Relaxed structures: Ca3CdO4

A uniaxial stress strained Ca3CdO4 along [100]. Positive strain is tensile. Indices refer to the conventional cell of the ordered crystal (Cmmm). On the cubic axes of the simpler crystal in which Ca and Cd aren't told apart, [100] is of the type <110>. The atoms and the rest of the lattice relaxed, so that the only stress is the imposed one.

Ca3CdO4 (Cmmm), relaxed in PBEsol (VASP):
{"group": "Cmmm", "cell": {"a": 6.689, "b": 9.51, "c": 3.375}, "sites": [["Ca", "2b", 0, 0.5, 0], ["Ca", "4f", 0.25, 0.25, 0.5], ["Cd", "2a", 0, 0, 0], ["O", "4h", 0.2468, 0.5, 0.5], ["O", "4i", 0, 0.2535, 0]]}

Ca3CdO4 (Cmmm), -0.5% uniaxial strain along [100], relaxed in PBEsol (VASP):
{"group": "Cmmm", "cell": {"a": 6.655, "b": 9.523, "c": 3.379}, "sites": [["Ca", "2b", 0, 0.5, 0], ["Ca", "4f", 0.25, 0.25, 0.5], ["Cd", "2a", 0, 0, 0], ["O", "4h", 0.2471, 0.5, 0.5], ["O", "4i", 0, 0.2538, 0]]}

Ca3CdO4 (Cmmm), -0.5% uniaxial strain along [100], relaxed in r2SCAN (VASP):
{"group": "Cmmm", "cell": {"a": 6.703, "b": 9.578, "c": 3.398}, "sites": [["Ca", "2b", 0, 0.5, 0], ["Ca", "4f", 0.25, 0.25, 0.5], ["Cd", "2a", 0, 0, 0], ["O", "4h", 0.2479, 0.5, 0.5], ["O", "4i", 0, 0.2528, 0]]}

Ca3CdO4 (Cmmm), -1% uniaxial strain along [100], relaxed in PBEsol (VASP):
{"group": "Cmmm", "cell": {"a": 6.622, "b": 9.536, "c": 3.383}, "sites": [["Ca", "2b", 0, 0.5, 0], ["Ca", "4f", 0.25, 0.25, 0.5], ["Cd", "2a", 0, 0, 0], ["O", "4h", 0.2474, 0.5, 0.5], ["O", "4i", 0, 0.2541, 0]]}

Ca3CdO4 (Cmmm), -1% uniaxial strain along [100], relaxed in r2SCAN (VASP):
{"group": "Cmmm", "cell": {"a": 6.669, "b": 9.591, "c": 3.403}, "sites": [["Ca", "2b", 0, 0.5, 0], ["Ca", "4f", 0.25, 0.25, 0.5], ["Cd", "2a", 0, 0, 0], ["O", "4h", 0.2481, 0.5, 0.5], ["O", "4i", 0, 0.2531, 0]]}

Ca3CdO4 (Cmmm), -1.5% uniaxial strain along [100], relaxed in PBEsol (VASP):
{"group": "Cmmm", "cell": {"a": 6.589, "b": 9.549, "c": 3.388}, "sites": [["Ca", "2b", 0, 0.5, 0], ["Ca", "4f", 0.25, 0.25, 0.5], ["Cd", "2a", 0, 0, 0], ["O", "4h", 0.2477, 0.5, 0.5], ["O", "4i", 0, 0.2543, 0]]}

Ca3CdO4 (Cmmm), -1.5% uniaxial strain along [100], relaxed in r2SCAN (VASP):
{"group": "Cmmm", "cell": {"a": 6.636, "b": 9.603, "c": 3.407}, "sites": [["Ca", "2b", 0, 0.5, 0], ["Ca", "4f", 0.25, 0.25, 0.5], ["Cd", "2a", 0, 0, 0], ["O", "4h", 0.2484, 0.5, 0.5], ["O", "4i", 0, 0.2533, 0]]}

Ca3CdO4 (Cmmm), -1.5% uniaxial strain along [100], other dimensions held, relaxed in PBEsol (VASP):
{"group": "Cmmm", "cell": {"a": 6.589, "b": 9.51, "c": 3.375}, "sites": [["Ca", "2b", 0, 0.5, 0], ["Ca", "4f", 0.25, 0.25, 0.5], ["Cd", "2a", 0, 0, 0], ["O", "4h", 0.2474, 0.5, 0.5], ["O", "4i", 0, 0.2541, 0]]}

Ca3CdO4 (Cmmm), -1.5% uniaxial strain along [100], other dimensions held, relaxed in r2SCAN (VASP):
{"group": "Cmmm", "cell": {"a": 6.636, "b": 9.566, "c": 3.394}, "sites": [["Ca", "2b", 0, 0.5, 0], ["Ca", "4f", 0.25, 0.25, 0.5], ["Cd", "2a", 0, 0, 0], ["O", "4h", 0.2482, 0.5, 0.5], ["O", "4i", 0, 0.2532, 0]]}
